Computed properties of YGaGe (P2/m)

YGaGe was derived from YSi2 (P6/mmm) by replacing Si by Ge, then relaxing it anew from a structure of space group C2/m, then making a 1 + 1 superlattice of Ge and Ga (010) planes.

We optimised the atoms and lattice with plane-wave r2SCAN in VASP, keeping the symmetry. We then ran vdW-DF-cx (VASP) on the result. For comparison we relaxed it with PBEsol (GPAW) and the machine-learned potential PET-OMAD-S.

Computing times, on virtual CPUs of a shared Intel Xeon server
Method | k-points | One run
r2SCAN (VASP) | 8×5×3 | not given
r2SCAN (GPAW) | 8×5×3 | 3 min on 8 CPUs
PBEsol (GPAW) | 8×5×3 | 4 min on 2 CPUs
vdW-DF-cx (VASP) | 8×5×3 | not given
v2-sregTM (VASP) | 8×5×3 | not given
PET-OMAD-S | n/a | under 1 s on 1 CPU
One run is the wall time to compute the 12-atom cell from scratch, at fixed geometry with those k-points, plus any analysis of its bands, orbitals and charges, which differs between methods.

The density of states is a broadened average over interpolated bands, and can be 20% or more from the value at the Fermi level itself.

The crystal is monoclinic (P2/m). Its primitive cell in extended XYZ format, in Å:
12
Lattice="0 0 4.0281 6.2611 0.0642 0 -2.5183 10.3918 0" pbc="T T T"
Ga 3.79 1.138 0
Ga -0.047 9.318 0
Ga -0.27 4.501 0
Ga 4.013 5.955 0
Ge 2.62 6.322 2.014
Ge 1.123 4.134 2.014
Ge -1.452 9.779 2.014
Ge 5.195 0.678 2.014
Y 0.887 1.782 0
Y -0.319 7.011 2.014
Y 2.856 8.674 0
Y 4.062 3.445 2.014

At 0 K, PET-OMAD-S finds no imaginary vibration in a supercell of 48 atoms.

Property | r2SCAN | PBEsol | PET-OMAD-S | vdW-DF-cx
Formation energy (eV/atom) | −0.688 | −0.645 | −0.646 | n/a
Volume per atom (Å³) | 21.89 | 21.30 | 21.14 | n/a
Bulk modulus (GPa) | n/a | n/a | 71 | n/a
Density of states within 0.4 eV of E_F (states/eV per atom) | 0.33 | 0.38 | n/a | 0.38

It has no band gap in r2SCAN.